Relaxed structures: Cu

The amount of Zn in strained Cu was varied, by putting it in place of one Cu atom in cells of 36, 24 and 16 atoms. In each cell the atoms and the lattice normal to the strained plane relaxed.

Cu (P63/mmc), under -1.2% of biaxial strain in the (0001) plane, relaxed in PBEsol (GPAW):
{"group": "P6_3/mmc", "cell": {"a": 2.501, "c": 4.169}, "sites": [["Cu", "2c", "1/3", "2/3", 0.25]]}

Cu (P63/mmc), under -1.2% of biaxial strain in the (0001) plane, relaxed in r2SCAN (VASP):
{"group": "P6_3/mmc", "cell": {"a": 2.501, "c": 4.176}, "sites": [["Cu", "2c", "1/3", "2/3", 0.25]]}

Zn substituting for Cu in Cu (P63/mmc), under -1.2% of biaxial strain in the (0001) plane, 2.78% Zn, relaxed in PBEsol (GPAW) (doubtful: differences from other cells or methods may come from unequal k-meshes, smearings or other settings):
{"group": "P-6m2", "cell": {"a": 7.503, "c": 8.391}, "sites": [["Cu", "1b", 0, 0, 0.5], ["Cu", "1c", "1/3", "2/3", 0], ["Cu", "1d", "1/3", "2/3", 0.5], ["Cu", "1e", "2/3", "1/3", 0], ["Cu", "1f", "2/3", "1/3", 0.5], ["Cu", "6l", 0, 0.3344, 0], ["Cu", "6m", 0.3335, 0.0002, 0.5], ["Cu", "6n", 0.1113, 0.5556, 0.2503], ["Cu", "6n", 0.1116, 0.2232, 0.2511], ["Cu", "6n", 0.4446, 0.2223, 0.2503], ["Zn", "1a", 0, 0, 0]]}

Zn substituting for Cu in Cu (P63/mmc), under -1.2% of biaxial strain in the (0001) plane, 4.17% Zn, relaxed in PBEsol (GPAW) (doubtful: differences from other cells or methods may come from unequal k-meshes, smearings or other settings):
{"group": "R32", "cell": {"a": 8.663, "c": 12.602}, "sites": [["Cu", "6c", 0, 0, 0.3335], ["Cu", "9d", 0, 0.5001, 0], ["Cu", "9e", 0, 0.1664, 0.5], ["Cu", "9e", 0, 0.6667, 0.5], ["Cu", "18f", 0.0004, 0.1675, 0.1673], ["Cu", "18f", 0.0014, 0.5007, 0.3334], ["Zn", "3a", 0, 0, 0]]}

Zn substituting for Cu in Cu (P63/mmc), under -1.2% of biaxial strain in the (0001) plane, 6.25% Zn, relaxed in PBEsol (GPAW) (doubtful: differences from other cells or methods may come from unequal k-meshes, smearings or other settings):
{"group": "Fmm2", "cell": {"a": 8.388, "b": 10.004, "c": 8.663}, "sites": [["Cu", "4a", 0, 0, 0.4586], ["Cu", "8b", 0.25, 0.25, 0.2915], ["Cu", "8c", 0, 0.1252, 0.7079], ["Cu", "8c", 0, 0.1256, 0.2095], ["Cu", "8c", 0, 0.2494, 0.4587], ["Cu", "8d", 0.249, 0, 0.2906], ["Cu", "16e", 0.2491, 0.1254, 0.5416], ["Zn", "4a", 0, 0, 0.9587]]}

Zn substituting for Cu in Cu (P63/mmc), under -1.2% of biaxial strain in the (0001) plane, 6.25% Zn, relaxed in r2SCAN (VASP) (doubtful: differences from other cells or methods may come from unequal k-meshes, smearings or other settings):
{"group": "Fmm2", "cell": {"a": 8.405, "b": 10.004, "c": 8.663}, "sites": [["Cu", "4a", 0, 0, 0.4586], ["Cu", "8b", 0.25, 0.25, 0.2915], ["Cu", "8c", 0, 0.1253, 0.7078], ["Cu", "8c", 0, 0.1257, 0.2097], ["Cu", "8c", 0, 0.2492, 0.4587], ["Cu", "8d", 0.2488, 0, 0.2905], ["Cu", "16e", 0.2489, 0.1255, 0.5416], ["Zn", "4a", 0, 0, 0.9588]]}
